Relaxed structures: ZrV6Sn4

One point defect at a time was put into ZrV6Sn4: V-on-Sn antisite (10-fold site); Sn vacancy (12-fold site); N interstitial. The perfect cell has 33 atoms. Its lattice was held, and the atoms relaxed.

ZrV6Sn4 (C2/m), relaxed in r2SCAN:
{"group": "C2/m", "cell": {"a": 9.501, "b": 5.486, "c": 7.908, "beta": 113.61}, "sites": [["Sn", "4i", 0.13, 0, 0.3905], ["Sn", "4i", 0.1708, 0.5, 0.0127], ["V", "4i", 0.0899, 0.5, 0.3193], ["V", "8j", 0.1356, 0.2747, 0.681], ["Zr", "2a", 0, 0, 0]]}

ZrV6Sn4 (started in C2/m), relaxed in PBEsol (doubtful: it relaxed to a cell whose proportions differ from the given one's by over 8%):
{"group": "R-3m", "cell": {"a": 5.443, "c": 21.593}, "sites": [["Sn", "6c", 0, 0, 0.1304], ["Sn", "6c", 0, 0, 0.3287], ["V", "18h", 0.0328, 0.5164, 0.1061], ["Zr", "3a", 0, 0, 0]]}

A neutral V-on-Sn antisite (10-fold site) in ZrV6Sn4 (C2/m), 33-atom cell, relaxed in r2SCAN:
33
Lattice="2.7428 1.5836 7.2466 -8.2285 -4.7507 0 8.2285 -4.7507 0" pbc="T T T"
Sn 2.719 -7.915 0.075
Sn 0.011 -3.161 0.085
Sn 5.476 -3.19 0.075
Zr -2.743 -4.751 0.216
V -1.297 -7.001 2.28
V 1.213 -7.048 2.325
V -5.45 -4.894 2.308
V 5.474 -4.927 2.325
V -3.969 -2.373 2.28
V 4.008 -2.273 2.308
V -0.093 -4.883 2.358
V -1.533 -2.39 2.358
V 1.487 -2.309 2.35
Sn 2.729 -4.765 2.794
Sn 8.209 -4.755 2.794
V -2.832 -4.802 2.852
Sn -5.447 -3.165 4.394
Sn 5.507 -3.135 4.394
Sn 0.013 -3.159 4.547
V -1.262 -5.584 4.915
V 1.238 -5.625 4.922
V 4.269 -5.61 4.899
V 6.719 -5.616 4.922
V -2.724 -3.052 4.915
V 2.782 -2.988 4.889
V 8.247 -2.999 4.899
V 1.546 -0.848 4.889
V 4.072 -0.816 4.932
Sn 2.748 -4.729 7.146
Sn 0.022 -0.006 7.146
Zr 2.737 -7.906 7.206
Sn -2.74 -4.749 7.182
Zr 5.493 -3.178 7.206

A neutral V-on-Sn antisite (10-fold site) in ZrV6Sn4 (C2/m), 33-atom cell, relaxed in PBEsol (doubtful: it relaxed to a cell whose proportions differ from the given one's by over 8%):
33
Lattice="2.7217 1.5714 7.1976 -8.1651 -4.7141 0 8.1651 -4.7141 0" pbc="T T T"
Sn 2.693 -7.852 0.08
Sn 5.434 -3.17 0.08
Sn 0.016 -3.133 0.093
Zr -2.713 -4.709 0.266
V -1.29 -6.954 2.254
V 1.195 -6.984 2.316
V 5.436 -4.901 2.316
V -5.409 -4.85 2.271
V -0.091 -4.832 2.337
V -3.945 -2.354 2.254
V -1.508 -2.377 2.337
V 1.478 -2.289 2.331
V 3.982 -2.26 2.271
Sn 2.71 -4.726 2.776
Sn 8.149 -4.718 2.776
V -2.849 -4.788 2.935
Sn -5.409 -3.143 4.356
Sn 5.461 -3.113 4.356
Sn 0.023 -3.129 4.534
V -1.211 -5.556 4.828
V -2.696 -2.985 4.828
V 1.242 -5.583 4.896
V 4.22 -5.556 4.883
V 6.673 -5.561 4.896
V 2.757 -2.978 4.868
V 8.185 -2.996 4.883
V 1.521 -0.838 4.868
V 4.013 -0.826 4.865
Sn -2.712 -4.709 7.091
Sn 2.724 -4.688 7.101
Sn 0.024 -0.011 7.101
Zr 2.714 -7.842 7.157
Zr 5.453 -3.157 7.157

A neutral Sn vacancy (12-fold site) in ZrV6Sn4 (C2/m), 33-atom cell, relaxed in r2SCAN:
32
Lattice="2.7428 1.5836 7.2466 -8.2285 -4.7507 0 8.2285 -4.7507 0" pbc="T T T"
Zr 2.743 -4.872 0.009
Zr -2.637 -4.689 0.006
Zr 8.124 -4.69 0.009
Sn -5.489 -3.34 0.086
Sn 0.149 -3.081 0.096
Sn 5.334 -3.084 0.086
V -1.236 -7.056 2.3
V 1.236 -7.039 2.316
V 4.243 -7.044 2.3
V -5.487 -4.932 2.327
V -0.016 -4.904 2.302
V 5.493 -4.911 2.316
V -1.512 -2.312 2.302
V 1.528 -2.285 2.333
V 3.957 -2.286 2.327
Sn -2.753 -4.757 2.817
Sn 2.741 -4.745 2.827
Sn 0.004 -0.005 2.827
Sn -5.474 -3.178 4.431
Sn -0.001 -3.168 4.43
Sn 5.482 -3.152 4.431
V -1.211 -5.634 4.891
V 1.243 -5.634 4.941
V 4.257 -5.609 4.941
V 6.714 -5.608 4.941
V -2.742 -2.982 4.891
V 2.735 -3.006 4.946
V 8.242 -3.01 4.941
V 1.507 -0.879 4.946
V 3.968 -0.876 4.922
Sn 2.744 -4.751 7.156
Sn 0 0.001 7.156

A neutral Sn vacancy (12-fold site) in ZrV6Sn4 (C2/m), 33-atom cell, relaxed in PBEsol (doubtful: it relaxed to a cell whose proportions differ from the given one's by over 8%):
32
Lattice="2.7217 1.5714 7.1976 -8.1651 -4.7141 0 8.1651 -4.7141 0" pbc="T T T"
Zr 2.721 -4.827 0.009
Zr 8.067 -4.658 0.009
Sn -5.446 -3.315 0.099
Sn 0.142 -3.061 0.105
Sn 5.293 -3.059 0.099
V -1.223 -7 2.278
V 1.227 -6.989 2.282
V 4.213 -6.987 2.278
V -5.445 -4.906 2.317
V -0.01 -4.873 2.28
V 5.448 -4.871 2.282
V -1.504 -2.286 2.28
V 1.526 -2.262 2.306
V 3.916 -2.262 2.317
Sn -2.727 -4.717 2.794
Sn 2.719 -4.711 2.816
Sn 0.001 -0.004 2.816
Sn -5.439 -3.146 4.393
Sn 0.006 -3.139 4.385
Sn 5.443 -3.138 4.393
V -1.228 -5.575 4.886
V 1.213 -5.585 4.911
V 4.232 -5.581 4.909
V -2.72 -2.99 4.886
V 2.726 -2.97 4.915
V 8.169 -2.972 4.909
V -1.508 -0.871 4.911
V 1.512 -0.868 4.915
V 3.962 -0.855 4.91
Sn 2.722 -4.715 7.09
Sn 8.164 -4.714 7.09
Zr 0.096 -3.088 7.193

A neutral N interstitial in ZrV6Sn4 (C2/m), 33-atom cell, relaxed in r2SCAN:
{"group": "C2/m", "cell": {"a": 9.501, "b": 16.457, "c": 7.908, "beta": 113.61}, "sites": [["N", "2b", 0, 0.5, 0], ["Sn", "4i", 0.1243, 0, 0.8889], ["Sn", "4i", 0.1701, 0.5, 0.5095], ["Sn", "8j", 0.1321, 0.3306, 0.8888], ["Sn", "8j", 0.1708, 0.1666, 0.5131], ["V", "4i", 0.0967, 0.5, 0.8186], ["V", "8j", 0.0889, 0.1655, 0.8186], ["V", "8j", 0.1343, 0.2421, 0.1824], ["V", "8j", 0.138, 0.4215, 0.1795], ["V", "8j", 0.1382, 0.0919, 0.183], ["Zr", "2c", 0, 0, 0.5], ["Zr", "4h", 0, 0.3335, 0.5]]}

A neutral N interstitial in ZrV6Sn4 (C2/m), 33-atom cell, relaxed in PBEsol (doubtful: it relaxed to a cell whose proportions differ from the given one's by over 8%):
{"group": "C2/m", "cell": {"a": 9.428, "b": 16.33, "c": 7.854, "beta": 113.59}, "sites": [["N", "2b", 0, 0.5, 0], ["Sn", "4i", 0.1245, 0, 0.8895], ["Sn", "4i", 0.1701, 0.5, 0.5088], ["Sn", "8j", 0.1322, 0.3306, 0.889], ["Sn", "8j", 0.171, 0.1668, 0.5141], ["V", "4i", 0.0977, 0.5, 0.8194], ["V", "8j", 0.0886, 0.1655, 0.8181], ["V", "8j", 0.1344, 0.2419, 0.1827], ["V", "8j", 0.1382, 0.421, 0.1786], ["V", "8j", 0.1385, 0.0919, 0.184], ["Zr", "2c", 0, 0, 0.5], ["Zr", "4h", 0, 0.3338, 0.5]]}
